Relaxed structures: CsCl

One point defect at a time was put into CsCl: Cl vacancy; Cs vacancy; Cl interstitial. The perfect cell has 32 atoms. Its lattice was held, and the atoms relaxed.

A neutral Cl vacancy in CsCl (Pm-3m), 32-atom cell, spin-polarized, relaxed in PBEsol (VASP):
{"group": "Fm-3m", "cell": {"a": 16.285}, "sites": [["Cl", "4b", 0, 0, 0.5], ["Cl", "8c", 0.25, 0.25, 0.25], ["Cl", "24d", 0, 0.25, 0.25], ["Cl", "24e", 0, 0, 0.2497], ["Cs", "32f", 0.1249, 0.1249, 0.3751], ["Cs", "32f", 0.1257, 0.1257, 0.1257]]}

A neutral Cs vacancy in CsCl (Pm-3m), 32-atom cell, spin-polarized, relaxed in PBEsol (VASP):
{"group": "Fm-3m", "cell": {"a": 16.285}, "sites": [["Cl", "32f", 0.1245, 0.1245, 0.3755], ["Cl", "32f", 0.1293, 0.1293, 0.1293], ["Cs", "4b", 0, 0, 0.5], ["Cs", "8c", 0.25, 0.25, 0.25], ["Cs", "24d", 0, 0.25, 0.25], ["Cs", "24e", 0, 0, 0.2362]]}

A neutral Cl interstitial in CsCl (Pm-3m), 32-atom cell, spin-polarized, relaxed in PBEsol (VASP):
{"group": "Fmm2", "cell": {"a": 16.285, "b": 16.285, "c": 16.285}, "sites": [["Cl", "4a", 0, 0, 0.7519], ["Cl", "8c", 0, 0.1198, 0.2519], ["Cl", "8c", 0, 0.1242, 0.0018], ["Cl", "8c", 0, 0.1242, 0.502], ["Cl", "8c", 0, 0.1646, 0.7519], ["Cl", "16e", 0.2499, 0.1242, 0.7519], ["Cl", "16e", 0.25, 0.1275, 0.5019], ["Cs", "8d", 0.1228, 0, 0.3747], ["Cs", "8d", 0.1228, 0, 0.1291], ["Cs", "8d", 0.1369, 0, 0.6151], ["Cs", "8d", 0.1369, 0, 0.8888], ["Cs", "16e", 0.1274, 0.2457, 0.1244], ["Cs", "16e", 0.1275, 0.2457, 0.3793]]}
